Relaxed structures: LaYBi2

One point defect at a time was put into LaYBi2: Y-on-La antisite; Li interstitial. The perfect cell has 28 atoms. Its lattice was held, and the atoms relaxed.

LaYBi2 (R-3m), relaxed in PBEsol:
{"group": "R-3m", "cell": {"a": 4.532, "c": 22.088}, "sites": [["Bi", "6c", 0, 0, 0.2458], ["La", "3a", 0, 0, 0], ["Y", "3b", 0, 0, 0.5]]}

A neutral Y-on-La antisite in LaYBi2 (R-3m), 28-atom cell, relaxed in r2SCAN:
{"group": "R-3", "cell": {"a": 12.158, "c": 22.45}, "sites": [["Bi", "6c", 0, 0, 0.2461], ["Bi", "18f", 0.0454, 0.2318, 0.9137], ["Bi", "18f", 0.0486, 0.2387, 0.4209], ["La", "18f", 0.0491, 0.2396, 0.6667], ["Y", "3a", 0, 0, 0], ["Y", "3b", 0, 0, 0.5], ["Y", "18f", 0.0453, 0.2381, 0.1672]]}

A neutral Y-on-La antisite in LaYBi2 (R-3m), 28-atom cell, relaxed in PBEsol:
{"group": "R-3", "cell": {"a": 11.99, "c": 22.088}, "sites": [["Bi", "6c", 0, 0, 0.246], ["Bi", "18f", 0.045, 0.8135, 0.9137], ["Bi", "18f", 0.0487, 0.8101, 0.4208], ["La", "18f", 0.0493, 0.8097, 0.6668], ["Y", "3a", 0, 0, 0], ["Y", "3b", 0, 0, 0.5], ["Y", "18f", 0.045, 0.8066, 0.1674]]}

A neutral Li interstitial in LaYBi2 (R-3m), 28-atom cell, relaxed in r2SCAN:
{"group": "R3", "cell": {"a": 12.158, "c": 22.45}, "sites": [["Bi", "3a", 0, 0, 0.3202], ["Bi", "3a", 0, 0, 0.811], ["Bi", "9b", 0.0449, 0.236, 0.9851], ["Bi", "9b", 0.0475, 0.235, 0.478], ["Bi", "9b", 0.1411, 0.7121, 0.3208], ["Bi", "9b", 0.1477, 0.7176, 0.8123], ["La", "3a", 0, 0, 0.5734], ["La", "9b", 0.05, 0.2398, 0.233], ["La", "9b", 0.1422, 0.7128, 0.5646], ["Li", "3a", 0, 0, 0.4394], ["Y", "3a", 0, 0, 0.0651], ["Y", "9b", 0.046, 0.2389, 0.7328], ["Y", "9b", 0.1327, 0.72, 0.0639]]}

A neutral Li interstitial in LaYBi2 (R-3m), 28-atom cell, relaxed in PBEsol:
{"group": "R3", "cell": {"a": 11.99, "c": 22.088}, "sites": [["Bi", "3a", 0, 0, 0.1013], ["Bi", "3a", 0, 0, 0.6099], ["Bi", "9b", 0.0456, 0.8077, 0.7669], ["Bi", "9b", 0.0509, 0.8145, 0.2753], ["Bi", "9b", 0.1419, 0.4308, 0.1027], ["Bi", "9b", 0.1455, 0.4308, 0.6095], ["La", "3a", 0, 0, 0.848], ["La", "9b", 0.0456, 0.8084, 0.523], ["La", "9b", 0.1434, 0.4266, 0.8547], ["Li", "3a", 0, 0, 0.9813], ["Y", "3a", 0, 0, 0.356], ["Y", "9b", 0.0536, 0.8003, 0.0237], ["Y", "9b", 0.1408, 0.4279, 0.355]]}
